Orthorhombic V4WOs from first principles

V4WOs was modelled from V4WRu (Cmmm) by replacing Ru by Os.

The geometry is from r2SCAN (our DFT code, 500 eV cutoff) under symmetry constraints. Values from the hybrid HSE06 (our DFT code) and PBEsol (our DFT code) follow a separate relaxation.

Computing times, on virtual CPUs of a shared Intel Xeon server
Method | k-points | One run
r2SCAN (our DFT code) | 10×10×9 | 3.2 min on 1 CPU
PBEsol (our DFT code) | 10×10×9 | 2.1 min on 1 CPU
r2SCAN (our DFT code, second run) | 10×10×9 | 2 min on 1 CPU
HSE06 (our DFT code) | 8×8×7 | 2.4 min on 4 CPUs
RPA@r2SCAN (VASP) | n/a | not given
One run is the wall time to compute the 6-atom cell from scratch, at fixed geometry with those k-points, plus any analysis of its bands, orbitals and charges, which differs between methods. The RPA's time for a cell covers about twenty starts of its program, on the primitive cell and several k-meshes, which count as one run.

HSE06 tends to make a metal's bands too wide and its moments too large, so a GGA is often nearer to measurement. The density of states is a broadened average over interpolated bands, and can be 20% or more from the value at the Fermi level itself.

The crystal is orthorhombic (Cmmm). Its primitive cell in JSON:
{"lattice_angstrom": [[-3.1844, -3.8465, 0.0], [4.9936, -0.0038, 0.0], [0.0, 0.0, 4.2581]], "species": ["V", "V", "V", "V", "Os", "W"], "fractional": [[0.6674, 0.3326, 0.0], [0.3326, 0.6674, 0.0], [0.833, 0.167, 0.5], [0.167, 0.833, 0.5], [0.5, 0.5, 0.5], [0.0, 0.0, 0.0]]}

At 0 K, r2SCAN finds no imaginary vibration at the zone centre. The RPA's numerical error is about 5 meV per atom in a crystal with a clear gap and 15 in one without, or at times three times that, so it doesn't resolve smaller differences. In RPA@r2SCAN (VASP), at the r2SCAN geometry, this crystal's formation energy from the elements is −0.267 eV/atom.

Property | Method and value
Formation energy (eV/atom) | r2SCAN gives −0.302, HSE06 gives −0.351, PBEsol gives −0.265
Volume per atom (Å³) | r2SCAN gives 13.64, HSE06 gives 13.46, PBEsol gives 13.40
Bulk modulus (GPa) | PBEsol gives 261
Density of states at E_F (states/eV per atom) | r2SCAN gives 0.48, HSE06 gives 0.38, PBEsol gives 0.47
Shear modulus (GPa) | PBEsol gives 124
Debye temperature from elasticity (K) | PBEsol gives 451

It has no band gap in r2SCAN, and the states at the Fermi level are mainly V d. It has none in HSE06 either.